Relaxed structures: Cu10InSn

Biaxial strain was applied to Cu10InSn in the (010) plane. Positive strain is tensile. Indices refer to the conventional cell of the ordered crystal (C2/m). The atoms and the rest of the lattice relaxed, so that the only stress is the imposed one.

Cu10InSn (C2/m), relaxed in PBEsol:
{"group": "C2/m", "cell": {"a": 7.678, "b": 7.642, "c": 5.614, "beta": 109.86}, "sites": [["Cu", "4e", 0.25, 0.25, 0], ["Cu", "4i", 0.1633, 0, 0.6517], ["Cu", "4i", 0.1635, 0.5, 0.6553], ["Cu", "8j", 0.0879, 0.2504, 0.3508], ["In", "2a", 0, 0, 0], ["Sn", "2b", 0, 0.5, 0]]}

Cu10InSn (C2/m), relaxed in HSE06:
{"group": "C2/m", "cell": {"a": 7.868, "b": 7.793, "c": 5.664, "beta": 110.22}, "sites": [["Cu", "4e", 0.25, 0.25, 0], ["Cu", "4i", 0.1634, 0.5, 0.6568], ["Cu", "4i", 0.1636, 0, 0.6514], ["Cu", "8j", 0.0874, 0.251, 0.3491], ["In", "2a", 0, 0, 0], ["Sn", "2b", 0, 0.5, 0]]}

Cu10InSn (C2/m), relaxed in HSE12s:
{"group": "C2/m", "cell": {"a": 7.91, "b": 7.825, "c": 5.677, "beta": 110.33}, "sites": [["Cu", "4e", 0.25, 0.25, 0], ["Cu", "4i", 0.1635, 0.5, 0.6568], ["Cu", "4i", 0.1635, 0, 0.6513], ["Cu", "8j", 0.0871, 0.251, 0.3483], ["In", "2a", 0, 0, 0], ["Sn", "2b", 0, 0.5, 0]]}

Cu10InSn (C2/m), -0.8% biaxial strain in the (010) plane, relaxed in r2SCAN:
{"group": "C2/m", "cell": {"a": 7.678, "b": 7.77, "c": 5.567, "beta": 110.04}, "sites": [["Cu", "4e", 0.25, 0.25, 0], ["Cu", "4i", 0.1631, 0, 0.65], ["Cu", "4i", 0.1631, 0.5, 0.6543], ["Cu", "8j", 0.0877, 0.2505, 0.3503], ["In", "2a", 0, 0, 0], ["Sn", "2b", 0, 0.5, 0]]}

Cu10InSn (C2/m), -0.8% biaxial strain in the (010) plane, relaxed in PBEsol:
{"group": "C2/m", "cell": {"a": 7.617, "b": 7.713, "c": 5.57, "beta": 109.85}, "sites": [["Cu", "4e", 0.25, 0.25, 0], ["Cu", "4i", 0.1632, 0, 0.6509], ["Cu", "4i", 0.1632, 0.5, 0.6545], ["Cu", "8j", 0.0876, 0.2504, 0.3499], ["In", "2a", 0, 0, 0], ["Sn", "2b", 0, 0.5, 0]]}

Cu10InSn (C2/m), -0.8% biaxial strain in the (010) plane, relaxed in HSE06:
{"group": "C2/m", "cell": {"a": 7.804, "b": 7.878, "c": 5.617, "beta": 110.23}, "sites": [["Cu", "4e", 0.25, 0.25, 0], ["Cu", "4i", 0.1631, 0.5, 0.6556], ["Cu", "4i", 0.1634, 0, 0.6504], ["Cu", "8j", 0.0871, 0.2509, 0.3481], ["In", "2a", 0, 0, 0], ["Sn", "2b", 0, 0.5, 0]]}

Cu10InSn (C2/m), -0.8% biaxial strain in the (010) plane, relaxed in HSE12s:
{"group": "C2/m", "cell": {"a": 7.844, "b": 7.921, "c": 5.63, "beta": 110.33}, "sites": [["Cu", "4e", 0.25, 0.25, 0], ["Cu", "4i", 0.163, 0.5, 0.6555], ["Cu", "4i", 0.1633, 0, 0.6502], ["Cu", "8j", 0.0868, 0.2509, 0.3472], ["In", "2a", 0, 0, 0], ["Sn", "2b", 0, 0.5, 0]]}

Cu10InSn (C2/m), -1.6% biaxial strain in the (010) plane, relaxed in r2SCAN:
{"group": "C2/m", "cell": {"a": 7.616, "b": 7.852, "c": 5.522, "beta": 110.04}, "sites": [["Cu", "4e", 0.25, 0.25, 0], ["Cu", "4i", 0.1628, 0.5, 0.6533], ["Cu", "4i", 0.1629, 0, 0.6492], ["Cu", "8j", 0.0875, 0.2504, 0.3493], ["In", "2a", 0, 0, 0], ["Sn", "2b", 0, 0.5, 0]]}

Cu10InSn (C2/m), -1.6% biaxial strain in the (010) plane, relaxed in PBEsol:
{"group": "C2/m", "cell": {"a": 7.555, "b": 7.796, "c": 5.525, "beta": 109.85}, "sites": [["Cu", "4e", 0.25, 0.25, 0], ["Cu", "4i", 0.163, 0.5, 0.6535], ["Cu", "4i", 0.163, 0, 0.6501], ["Cu", "8j", 0.0874, 0.2503, 0.3489], ["In", "2a", 0, 0, 0], ["Sn", "2b", 0, 0.5, 0]]}

Cu10InSn (C2/m), -1.6% biaxial strain in the (010) plane, relaxed in HSE06:
{"group": "C2/m", "cell": {"a": 7.741, "b": 7.965, "c": 5.572, "beta": 110.23}, "sites": [["Cu", "4e", 0.25, 0.25, 0], ["Cu", "4i", 0.1628, 0.5, 0.6546], ["Cu", "4i", 0.1632, 0, 0.6496], ["Cu", "8j", 0.0868, 0.2508, 0.3471], ["In", "2a", 0, 0, 0], ["Sn", "2b", 0, 0.5, 0]]}

Cu10InSn (C2/m), -1.6% biaxial strain in the (010) plane, relaxed in HSE12s:
{"group": "C2/m", "cell": {"a": 7.781, "b": 8.001, "c": 5.585, "beta": 110.33}, "sites": [["Cu", "4e", 0.25, 0.25, 0], ["Cu", "4i", 0.1628, 0.5, 0.6546], ["Cu", "4i", 0.1632, 0, 0.6492], ["Cu", "8j", 0.0866, 0.2509, 0.3463], ["In", "2a", 0, 0, 0], ["Sn", "2b", 0, 0.5, 0]]}

Cu10InSn (C2/m), -2.4% biaxial strain in the (010) plane, relaxed in r2SCAN:
{"group": "C2/m", "cell": {"a": 7.554, "b": 7.929, "c": 5.477, "beta": 110.04}, "sites": [["Cu", "4e", 0.25, 0.25, 0], ["Cu", "4i", 0.1626, 0.5, 0.6524], ["Cu", "4i", 0.1627, 0, 0.6485], ["Cu", "8j", 0.0872, 0.2503, 0.3483], ["In", "2a", 0, 0, 0], ["Sn", "2b", 0, 0.5, 0]]}

Cu10InSn (C2/m), -2.4% biaxial strain in the (010) plane, relaxed in PBEsol:
{"group": "C2/m", "cell": {"a": 7.494, "b": 7.875, "c": 5.48, "beta": 109.85}, "sites": [["Cu", "4e", 0.25, 0.25, 0], ["Cu", "4i", 0.1627, 0.5, 0.6526], ["Cu", "4i", 0.1628, 0, 0.6495], ["Cu", "8j", 0.0871, 0.2502, 0.3479], ["In", "2a", 0, 0, 0], ["Sn", "2b", 0, 0.5, 0]]}

Cu10InSn (C2/m), -2.4% biaxial strain in the (010) plane, relaxed in HSE06:
{"group": "C2/m", "cell": {"a": 7.678, "b": 8.051, "c": 5.527, "beta": 110.23}, "sites": [["Cu", "4e", 0.25, 0.25, 0], ["Cu", "4i", 0.1626, 0.5, 0.6536], ["Cu", "4i", 0.163, 0, 0.6486], ["Cu", "8j", 0.0867, 0.2507, 0.3461], ["In", "2a", 0, 0, 0], ["Sn", "2b", 0, 0.5, 0]]}

Cu10InSn (C2/m), -2.4% biaxial strain in the (010) plane, relaxed in HSE12s:
{"group": "C2/m", "cell": {"a": 7.718, "b": 8.092, "c": 5.539, "beta": 110.33}, "sites": [["Cu", "4e", 0.25, 0.25, 0], ["Cu", "4i", 0.1626, 0.5, 0.6537], ["Cu", "4i", 0.1629, 0, 0.6482], ["Cu", "8j", 0.0864, 0.2508, 0.3454], ["In", "2a", 0, 0, 0], ["Sn", "2b", 0, 0.5, 0]]}

Cu10InSn (C2/m), -2.4% biaxial strain in the (010) plane, other dimensions held, relaxed in r2SCAN:
{"group": "C2/m", "cell": {"a": 7.554, "b": 7.698, "c": 5.477, "beta": 110.04}, "sites": [["Cu", "4e", 0.25, 0.25, 0], ["Cu", "4i", 0.1631, 0, 0.6504], ["Cu", "4i", 0.1631, 0.5, 0.654], ["Cu", "8j", 0.0874, 0.2504, 0.3493], ["In", "2a", 0, 0, 0], ["Sn", "2b", 0, 0.5, 0]]}

Cu10InSn (C2/m), -2.4% biaxial strain in the (010) plane, other dimensions held, relaxed in PBEsol:
{"group": "C2/m", "cell": {"a": 7.494, "b": 7.642, "c": 5.48, "beta": 109.85}, "sites": [["Cu", "4e", 0.25, 0.25, 0], ["Cu", "4i", 0.1632, 0, 0.6512], ["Cu", "4i", 0.1633, 0.5, 0.6543], ["Cu", "8j", 0.0874, 0.2503, 0.3489], ["In", "2a", 0, 0, 0], ["Sn", "2b", 0, 0.5, 0]]}

Cu10InSn (C2/m), -2.4% biaxial strain in the (010) plane, other dimensions held, relaxed in HSE06:
{"group": "C2/m", "cell": {"a": 7.678, "b": 7.795, "c": 5.527, "beta": 110.23}, "sites": [["Cu", "4e", 0.25, 0.25, 0], ["Cu", "4i", 0.1632, 0.5, 0.6553], ["Cu", "4i", 0.1634, 0, 0.6508], ["Cu", "8j", 0.0869, 0.2507, 0.3475], ["In", "2a", 0, 0, 0], ["Sn", "2b", 0, 0.5, 0]]}

Cu10InSn (C2/m), -2.4% biaxial strain in the (010) plane, other dimensions held, relaxed in HSE12s:
{"group": "C2/m", "cell": {"a": 7.718, "b": 7.83, "c": 5.539, "beta": 110.33}, "sites": [["Cu", "4e", 0.25, 0.25, 0], ["Cu", "4i", 0.1631, 0.5, 0.6551], ["Cu", "4i", 0.1633, 0, 0.6505], ["Cu", "8j", 0.0867, 0.2508, 0.3467], ["In", "2a", 0, 0, 0], ["Sn", "2b", 0, 0.5, 0]]}
